Relaxed structures: PtAg3Cu4

Biaxial strain was applied to PtAg3Cu4 in the (100) plane. Positive strain is tensile. Indices refer to the conventional cell of the ordered crystal (Pmm2). On the tetragonal axes of the simpler crystal in which Cu and Ag aren't told apart, (100) is of the type {100}. The atoms and the rest of the lattice relaxed, so that the only stress is the imposed one.

PtAg3Cu4 (Pmm2), relaxed in r2SCAN (VASP):
{"group": "Pmm2", "cell": {"a": 3.849, "b": 3.973, "c": 7.424}, "sites": [["Ag", "1b", 0, 0.5, 0.2386], ["Ag", "1c", 0.5, 0, 0.761], ["Ag", "1d", 0.5, 0.5, 0.5084], ["Cu", "1a", 0, 0, 0.4977], ["Cu", "1a", 0, 0, 0.9971], ["Cu", "1b", 0, 0.5, 0.7671], ["Cu", "1d", 0.5, 0.5, 0.9952], ["Pt", "1c", 0.5, 0, 0.2348]]}

PtAg3Cu4 (Pmm2), +0.5% biaxial strain in the (100) plane, relaxed in r2SCAN (VASP):
{"group": "Pmm2", "cell": {"a": 3.823, "b": 3.993, "c": 7.461}, "sites": [["Ag", "1b", 0, 0.5, 0.2384], ["Ag", "1c", 0.5, 0, 0.7606], ["Ag", "1d", 0.5, 0.5, 0.5088], ["Cu", "1a", 0, 0, 0.4968], ["Cu", "1a", 0, 0, 0.9976], ["Cu", "1b", 0, 0.5, 0.7676], ["Cu", "1d", 0.5, 0.5, 0.995], ["Pt", "1c", 0.5, 0, 0.2353]]}

PtAg3Cu4 (Pmm2), +0.5% biaxial strain in the (100) plane, relaxed in PBEsol (VASP):
{"group": "Pmm2", "cell": {"a": 3.792, "b": 3.949, "c": 7.422}, "sites": [["Ag", "1b", 0, 0.5, 0.2391], ["Ag", "1c", 0.5, 0, 0.76], ["Ag", "1d", 0.5, 0.5, 0.5082], ["Cu", "1a", 0, 0, 0.4976], ["Cu", "1a", 0, 0, 0.9973], ["Cu", "1b", 0, 0.5, 0.7659], ["Cu", "1d", 0.5, 0.5, 0.9954], ["Pt", "1c", 0.5, 0, 0.2365]]}

PtAg3Cu4 (Pmm2), +1% biaxial strain in the (100) plane, relaxed in r2SCAN (VASP):
{"group": "Pmm2", "cell": {"a": 3.795, "b": 4.013, "c": 7.498}, "sites": [["Ag", "1b", 0, 0.5, 0.2383], ["Ag", "1c", 0.5, 0, 0.7601], ["Ag", "1d", 0.5, 0.5, 0.5091], ["Cu", "1a", 0, 0, 0.4957], ["Cu", "1a", 0, 0, 0.998], ["Cu", "1b", 0, 0.5, 0.7681], ["Cu", "1d", 0.5, 0.5, 0.9948], ["Pt", "1c", 0.5, 0, 0.2359]]}

PtAg3Cu4 (Pmm2), +1% biaxial strain in the (100) plane, relaxed in PBEsol (VASP):
{"group": "Pmm2", "cell": {"a": 3.766, "b": 3.969, "c": 7.458}, "sites": [["Ag", "1b", 0, 0.5, 0.2389], ["Ag", "1c", 0.5, 0, 0.7595], ["Ag", "1d", 0.5, 0.5, 0.5084], ["Cu", "1a", 0, 0, 0.4969], ["Cu", "1a", 0, 0, 0.9977], ["Cu", "1b", 0, 0.5, 0.7664], ["Cu", "1d", 0.5, 0.5, 0.9952], ["Pt", "1c", 0.5, 0, 0.237]]}

PtAg3Cu4 (Pmm2), +1.5% biaxial strain in the (100) plane, relaxed in r2SCAN (VASP):
{"group": "Pmm2", "cell": {"a": 3.768, "b": 4.032, "c": 7.535}, "sites": [["Ag", "1b", 0, 0.5, 0.2381], ["Ag", "1c", 0.5, 0, 0.7595], ["Ag", "1d", 0.5, 0.5, 0.5095], ["Cu", "1a", 0, 0, 0.4947], ["Cu", "1a", 0, 0, 0.9983], ["Cu", "1b", 0, 0.5, 0.7687], ["Cu", "1d", 0.5, 0.5, 0.9947], ["Pt", "1c", 0.5, 0, 0.2364]]}

PtAg3Cu4 (Pmm2), +1.5% biaxial strain in the (100) plane, relaxed in PBEsol (VASP):
{"group": "Pmm2", "cell": {"a": 3.738, "b": 3.989, "c": 7.495}, "sites": [["Ag", "1b", 0, 0.5, 0.2388], ["Ag", "1c", 0.5, 0, 0.759], ["Ag", "1d", 0.5, 0.5, 0.5086], ["Cu", "1a", 0, 0, 0.4963], ["Cu", "1a", 0, 0, 0.998], ["Cu", "1b", 0, 0.5, 0.7668], ["Cu", "1d", 0.5, 0.5, 0.9951], ["Pt", "1c", 0.5, 0, 0.2375]]}

PtAg3Cu4 (Pmm2), +1.5% biaxial strain in the (100) plane, other dimensions held, relaxed in r2SCAN (VASP):
{"group": "Pmm2", "cell": {"a": 3.849, "b": 4.032, "c": 7.535}, "sites": [["Ag", "1b", 0, 0.5, 0.2384], ["Ag", "1c", 0.5, 0, 0.7607], ["Ag", "1d", 0.5, 0.5, 0.5088], ["Cu", "1a", 0, 0, 0.4939], ["Cu", "1a", 0, 0, 0.9986], ["Cu", "1b", 0, 0.5, 0.7688], ["Cu", "1d", 0.5, 0.5, 0.9959], ["Pt", "1c", 0.5, 0, 0.2349]]}

PtAg3Cu4 (Pmm2), +1.5% biaxial strain in the (100) plane, other dimensions held, relaxed in PBEsol (VASP):
{"group": "Pmm2", "cell": {"a": 3.818, "b": 3.989, "c": 7.495}, "sites": [["Ag", "1b", 0, 0.5, 0.239], ["Ag", "1c", 0.5, 0, 0.76], ["Ag", "1d", 0.5, 0.5, 0.508], ["Cu", "1a", 0, 0, 0.4957], ["Cu", "1a", 0, 0, 0.9983], ["Cu", "1b", 0, 0.5, 0.7668], ["Cu", "1d", 0.5, 0.5, 0.9961], ["Pt", "1c", 0.5, 0, 0.2362]]}
